Relaxed structures: RbCrS2

In RbCrS2, a fraction x of the S atoms was replaced by Te. Every composition used one cell of 12 atoms with 6 of these sites, and the atoms and the lattice relaxed.

RbCrS2 (R3m), spin-polarized, relaxed in HSE12:
{"group": "R3m", "cell": {"a": 3.659, "c": 22.314}, "sites": [["Cr", "3a", 0, 0, 0.1681], ["Rb", "3a", 0, 0, 0.9999], ["S", "3a", 0, 0, 0.5577], ["S", "3a", 0, 0, 0.7783]]}

Rb3Cr3TeS5 (Cm), spin-polarized, relaxed in PBEsol:
{"group": "Cm", "cell": {"a": 6.409, "b": 11.102, "c": 7.777, "beta": 105.95}, "sites": [["Cr", "2a", 0.3521, 0.5, 0.5041], ["Cr", "4b", 0.3263, 0.1742, 0.5038], ["Rb", "2a", 0.4671, 0.5, 0.991], ["Rb", "4b", 0.0106, 0.3176, 0.9894], ["S", "2a", 0.2307, 0, 0.6698], ["S", "4b", 0.2169, 0.3372, 0.6619], ["S", "4b", 0.4471, 0.3334, 0.3408], ["Te", "2a", 0.4365, 0, 0.3073]]}

Rb3Cr3TeS5 (Cm), spin-polarized, relaxed in r2SCAN:
{"group": "Cm", "cell": {"a": 6.488, "b": 11.239, "c": 7.926, "beta": 105.85}, "sites": [["Cr", "2a", 0.3514, 0.5, 0.5039], ["Cr", "4b", 0.3265, 0.1739, 0.5036], ["Rb", "2a", 0.4653, 0.5, 0.9904], ["Rb", "4b", 0.0115, 0.317, 0.9893], ["S", "2a", 0.23, 0, 0.6722], ["S", "4b", 0.2182, 0.3365, 0.6638], ["S", "4b", 0.4467, 0.3335, 0.3393], ["Te", "2a", 0.4356, 0, 0.3054]]}

RbCrTeS (Cm), spin-polarized, relaxed in PBEsol:
{"group": "Cm", "cell": {"a": 6.7, "b": 11.588, "c": 8.191, "beta": 106.62}, "sites": [["Cr", "2a", 0.3654, 0.5, 0.4842], ["Cr", "4b", 0.3114, 0.1654, 0.4842], ["Rb", "2a", 0.4797, 0.5, 0.0325], ["Rb", "4b", 0.0106, 0.3232, 0.0115], ["S", "2a", 0.224, 0, 0.6352], ["S", "4b", 0.4405, 0.3294, 0.3359], ["Te", "2a", 0.4467, 0, 0.3093], ["Te", "4b", 0.2237, 0.3385, 0.6697]]}

RbCrTeS (Cm), spin-polarized, relaxed in r2SCAN:
{"group": "Cm", "cell": {"a": 6.8, "b": 11.76, "c": 8.334, "beta": 106.42}, "sites": [["Cr", "2a", 0.3638, 0.5, 0.4853], ["Cr", "4b", 0.3117, 0.1651, 0.4855], ["Rb", "2a", 0.4803, 0.5, 0.0274], ["Rb", "4b", 0.0126, 0.3225, 0.0127], ["S", "2a", 0.2223, 0, 0.6384], ["S", "4b", 0.441, 0.3305, 0.3334], ["Te", "2a", 0.4442, 0, 0.3073], ["Te", "4b", 0.2233, 0.3375, 0.6712]]}

RbCrTeS (Cm), spin-polarized, relaxed in HSE12:
{"group": "Cm", "cell": {"a": 6.792, "b": 11.741, "c": 8.326, "beta": 106.47}, "sites": [["Cr", "2a", 0.1359, 0, 0.5144], ["Cr", "4b", 0.1879, 0.3347, 0.5144], ["Rb", "2a", 0.0186, 0, 0.9718], ["Rb", "4b", 0.4892, 0.1764, 0.9885], ["S", "2a", 0.2769, 0.5, 0.3618], ["S", "4b", 0.0593, 0.1698, 0.6665], ["Te", "2a", 0.055, 0.5, 0.6921], ["Te", "4b", 0.2764, 0.1623, 0.3286]]}

Rb3Cr3Te5S (Cm), spin-polarized, relaxed in PBEsol:
{"group": "Cm", "cell": {"a": 6.944, "b": 12.045, "c": 8.406, "beta": 106.29}, "sites": [["Cr", "2a", 0.3567, 0.5, 0.5044], ["Cr", "4b", 0.3254, 0.1571, 0.5049], ["Rb", "2a", 0.0131, 0, 0.0001], ["Rb", "4b", 0.4847, 0.1565, 0.9862], ["S", "2a", 0.2166, 0, 0.6458], ["Te", "2a", 0.4538, 0, 0.3305], ["Te", "4b", 0.2277, 0.334, 0.6757], ["Te", "4b", 0.4362, 0.3278, 0.3248]]}

Rb3Cr3Te5S (Cm), spin-polarized, relaxed in r2SCAN:
{"group": "Cm", "cell": {"a": 7.063, "b": 12.247, "c": 8.547, "beta": 106.21}, "sites": [["Cr", "2a", 0.145, 0, 0.4958], ["Cr", "4b", 0.1745, 0.3422, 0.4955], ["Rb", "2a", 0.4845, 0.5, 0.0033], ["Rb", "4b", 0.0154, 0.3441, 0.0131], ["S", "2a", 0.2831, 0.5, 0.3511], ["Te", "2a", 0.0485, 0.5, 0.6707], ["Te", "4b", 0.0634, 0.1709, 0.6772], ["Te", "4b", 0.2722, 0.1663, 0.3217]]}

RbCrTe2 (R3m), spin-polarized, relaxed in HSE06:
{"group": "R3m", "cell": {"a": 4.166, "c": 24.867}, "sites": [["Cr", "3a", 0, 0, 0.168], ["Rb", "3a", 0, 0, 0.0004], ["Te", "3a", 0, 0, 0.5586], ["Te", "3a", 0, 0, 0.777]]}

RbCrTe2 (R3m), spin-polarized, relaxed in PBEsol:
{"group": "R3m", "cell": {"a": 4.096, "c": 24.448}, "sites": [["Cr", "3a", 0, 0, 0.1681], ["Rb", "3a", 0, 0, 0.0002], ["Te", "3a", 0, 0, 0.5582], ["Te", "3a", 0, 0, 0.7774]]}

RbCrTe2 (R3m), spin-polarized, relaxed in r2SCAN:
{"group": "R3m", "cell": {"a": 4.169, "c": 24.89}, "sites": [["Cr", "3a", 0, 0, 0.168], ["Rb", "3a", 0, 0, 0.0003], ["Te", "3a", 0, 0, 0.5589], ["Te", "3a", 0, 0, 0.7767]]}
